Orthorhombic LaFeIrAsP from first principles

This crystal was derived from LaRuIrAs2 (I-4m2) by replacing 50% of the As by P in an ordered pattern, then rearranging the As and P atoms into a pattern of space group C222, then replacing Ru by Fe.

How was it computed?
r2SCAN: meta-GGA DFT (our DFT code), gave the structure
HSE06: hybrid DFT (our DFT code), relaxed for itself
PBEsol: plane-wave DFT (our DFT code), relaxed for itself
PET-OMat-S: machine-learned potential, relaxed for itself

Computing times, on virtual CPUs of a shared AMD EPYC server
Method | k-points | One run
r2SCAN (our DFT code) | 6×6×6 | 2.1 min on 1 CPU
r2SCAN (GPAW) | 6×6×6 | not given
PBEsol (our DFT code) | 6×6×6 | 70 s on 1 CPU
r2SCAN (our DFT code, second run) | 6×6×6 | 78 s on 1 CPU
HISS (our DFT code) | 6×6×6 | 2.6 min on 6 CPUs
HSE06 (our DFT code) | 6×6×6 | 1.9 min on 8 CPUs
PET-OMat-S | n/a | under 1 s on 1 CPU
PBEsol+DMFT (w2dynamics) | 8×6×8 | not given
One run is the wall time to compute the 10-atom cell from scratch, at fixed geometry with those k-points, plus any analysis of its bands, orbitals and charges, which differs between methods. DMFT's k-points and times are for primitive cells, which can have fewer atoms, and one run covers its bands and all the iterations of its loop.

The properties listed below are for a state with no moment on Fe. The formation energy's elemental references include orthorhombic P. HSE06 tends to make a metal's bands too wide and its moments too large, so a GGA is often nearer to measurement. The density of states is a broadened average over interpolated bands, and can be 20% or more from the value at the Fermi level itself.

Where are the atoms?
The crystal is orthorhombic, C222 (No. 21), with a = 5.563 Å, b = 11.512 Å, c = 5.579 Å. Its sites are As 4g (0, 0.3638, 0); P 4h (0, 0.1470, 1/2); Fe 4k (1/4, 1/4, 0.256); La 2a (0, 0, 0), 2c (0, 1/2, 1/2); Ir 4k (1/4, 1/4, 0.743).

What does the calculation predict?
Method | Formation energy (eV/atom) | Volume per atom (Å³) | Density of states at E_F (states/eV per atom) | Highest phonon at Γ (cm⁻¹)
r2SCAN | −0.814 | 17.87 | 0.48 | n/a
HSE06 | −0.716 | 17.47 | 0.28 | 438
PBEsol | −0.865 | 17.32 | 0.55 | n/a
PET-OMat-S | −0.813 | 18.08 | n/a | 399

It has no band gap in r2SCAN. It has none in HISS or HSE06 either. Dynamical mean-field theory (PBEsol+DMFT in w2dynamics; U = 6.6 eV and J = 0.82 eV on Fe d; a static U of 2 eV on As p and 2 eV on P p; no 4f states) describes the paramagnet at 600 K. Such results depend on U and J, and some true Mott insulators stay metals. The paramagnet is a Fermi liquid. It has a mass enhancement of 1.2 and no large unscreened d moment.

What is known of its stability?
At 0 K, HSE06 finds no imaginary vibration at the zone centre, though PET-OMat-S finds it unstable, with imaginary vibration at the zone centre (down to 37i cm⁻¹).